Orthorhombic TiNiSi3 from first principles

This crystal was modelled from HfNiSi3 (P2/m) by replacing Hf by Ti.

PBEsol: plane-wave DFT, gave the structure
HSE06: hybrid DFT, relaxed for itself
MACE-MPA-0: machine-learned potential, relaxed for itself
r2SCAN: meta-GGA DFT, relaxed for itself

Computing times, on virtual CPUs of a shared AMD EPYC server
Method | k-points | One run
PBEsol | 9×9×4 | 53 s on 1 CPU
r2SCAN | 9×9×4 | 52 s on 1 CPU
HSE06 | 9×9×4 | 56 s on 6 CPUs
MACE-MPA-0 | n/a | under 1 s on 1 CPU
One run is the wall time to compute the 10-atom cell from scratch, at fixed geometry with those k-points, plus any analysis of its bands, orbitals and charges, which differs between methods.

The properties listed below are for a state with no moment on Ni. HSE06 tends to make a metal's bands too wide and its moments too large, so a GGA is often nearer to measurement. The density of states is a broadened average over interpolated bands, and can be 20% or more from the value at the Fermi level itself.

{"space_group": "Cmmm (No. 65)", "abc_angstrom": [3.813, 20.083, 3.656], "angles": [90, 90, 90], "sites": [["Si", "4i", 0, 0.4424, 0], ["Si", "4j", 0, 0.059, 0.5], ["Si", "4j", 0, 0.2797, 0.5], ["Ni", "4j", 0, 0.3851, 0.5], ["Ti", "4i", 0, 0.1755, 0]]}

Property | Method and value
Formation energy (eV/atom) | PBEsol gives −0.503, HSE06 gives −0.444, MACE-MPA-0 gives −0.434, r2SCAN gives −0.420
Volume per atom (Å³) | PBEsol gives 14.00, HSE06 gives 13.97, MACE-MPA-0 gives 14.42, r2SCAN gives 14.14
Bulk modulus (GPa) | PBEsol gives 152, MACE-MPA-0 gives 128
Density of states at E_F (states/eV per atom) | PBEsol gives 0.29, HSE06 gives 0.19, r2SCAN gives 0.26
Shear modulus (GPa) | PBEsol gives 81, MACE-MPA-0 gives 66
Debye temperature from elasticity (K) | PBEsol gives 583, MACE-MPA-0 gives 528
Highest phonon at Γ (cm⁻¹) | PBEsol gives 544, MACE-MPA-0 gives 507

It has no band gap in PBEsol, and the states at the Fermi level are mainly Ti d. It has none in HSE06 either.

At 0 K, PBEsol finds no imaginary vibration at the zone centre.